Relaxed structures: W3MoO12

Biaxial strain was applied to W3MoO12 in the (001) plane. Positive strain is tensile. The atoms and the rest of the lattice relaxed, so that the only stress is the imposed one.

W3MoO12 (P4), -0.5% biaxial strain in the (001) plane, relaxed in PBEsol (VASP):
{"group": "P4", "cell": {"a": 5.214, "c": 7.893}, "sites": [["Mo", "1b", 0.5, 0.5, 0.2857], ["O", "1a", 0, 0, 0.4926], ["O", "1a", 0, 0, 0.9929], ["O", "1b", 0.5, 0.5, 0.0067], ["O", "1b", 0.5, 0.5, 0.5052], ["O", "4d", 0.1998, 0.3005, 0.7491], ["O", "4d", 0.2026, 0.7008, 0.2506], ["W", "1a", 0, 0, 0.217], ["W", "1a", 0, 0, 0.7164], ["W", "1b", 0.5, 0.5, 0.7847]]}

W3MoO12 (P4), -1.5% biaxial strain in the (001) plane, relaxed in PBEsol (VASP):
{"group": "P4", "cell": {"a": 5.161, "c": 7.923}, "sites": [["Mo", "1b", 0.5, 0.5, 0.2876], ["O", "1a", 0, 0, 0.4918], ["O", "1a", 0, 0, 0.9922], ["O", "1b", 0.5, 0.5, 0.0075], ["O", "1b", 0.5, 0.5, 0.5061], ["O", "4d", 0.1918, 0.3086, 0.7491], ["O", "4d", 0.1942, 0.6924, 0.2506], ["W", "1a", 0, 0, 0.215], ["W", "1a", 0, 0, 0.7144], ["W", "1b", 0.5, 0.5, 0.7866]]}

W3MoO12 (P4), -1.5% biaxial strain in the (001) plane, other dimensions held, relaxed in PBEsol (VASP):
{"group": "P4", "cell": {"a": 5.161, "c": 7.882}, "sites": [["Mo", "1b", 0.5, 0.5, 0.2868], ["O", "1a", 0, 0, 0.4913], ["O", "1a", 0, 0, 0.9916], ["O", "1b", 0.5, 0.5, 0.008], ["O", "1b", 0.5, 0.5, 0.5066], ["O", "4d", 0.191, 0.3093, 0.7491], ["O", "4d", 0.1934, 0.6916, 0.2506], ["W", "1a", 0, 0, 0.2159], ["W", "1a", 0, 0, 0.7153], ["W", "1b", 0.5, 0.5, 0.7858]]}
